Computed properties of W2GeSn3 (Cm)

This crystal was modelled from W2GeSi3 (Cm; itself made from WSi2 by substitution) by replacing Si by Sn.

r2SCAN: meta-GGA DFT (VASP), gave the structure
PBEsol: plane-wave DFT (VASP), relaxed for itself
PET-OMAD-S: machine-learned potential, relaxed for itself
TPSS: meta-GGA DFT (VASP), at the r2SCAN geometry

Computing times, on virtual CPUs of a shared Intel Xeon server
Method | k-points | One run
r2SCAN (VASP) | 12×12×6 | not given
r2SCAN (GPAW) | 12×12×6 | 7.2 min on 8 CPUs
PBEsol (VASP) | 12×12×6 | not given
TPSS (VASP) | 12×12×6 | not given
PET-OMAD-S | n/a | under 1 s on 1 CPU
One run is the wall time to compute the 6-atom cell from scratch, at fixed geometry with those k-points, plus any analysis of its bands, orbitals and charges, which differs between methods.

The density of states is a broadened average over interpolated bands, and can be 20% or more from the value at the Fermi level itself.

{"space_group": "Cm (No. 8)", "abc_angstrom": [9.585, 3.514, 7.063], "angles": [90, 111.49, 90], "sites": [["Sn", "2a", 0.3357, 0, 0.6797], ["Sn", "2a", 0.6624, 0, 0.333], ["Sn", "2a", 0.3391, 0, 0.1574], ["Ge", "2a", 0.6457, 0, 0.8204], ["W", "2a", 0.0123, 0, 0.997], ["W", "2a", 0.0048, 0, 0.5125]]}

At 0 K, PET-OMAD-S finds no imaginary vibration in a supercell of 48 atoms. In r2SCAN it is unstable against its elements.

Property | Method and value
Formation energy (eV/atom) | r2SCAN gives 0.417, PBEsol gives 0.266, PET-OMAD-S gives 0.272
Volume per atom (Å³) | r2SCAN gives 18.45, PBEsol gives 18.18, PET-OMAD-S gives 18.13
Bulk modulus (GPa) | PET-OMAD-S gives 148
Density of states at E_F (states/eV per atom) | r2SCAN gives 0.21, PBEsol gives 0.32, TPSS gives 0.28

It has no band gap in r2SCAN, and the states at the Fermi level are mainly W d.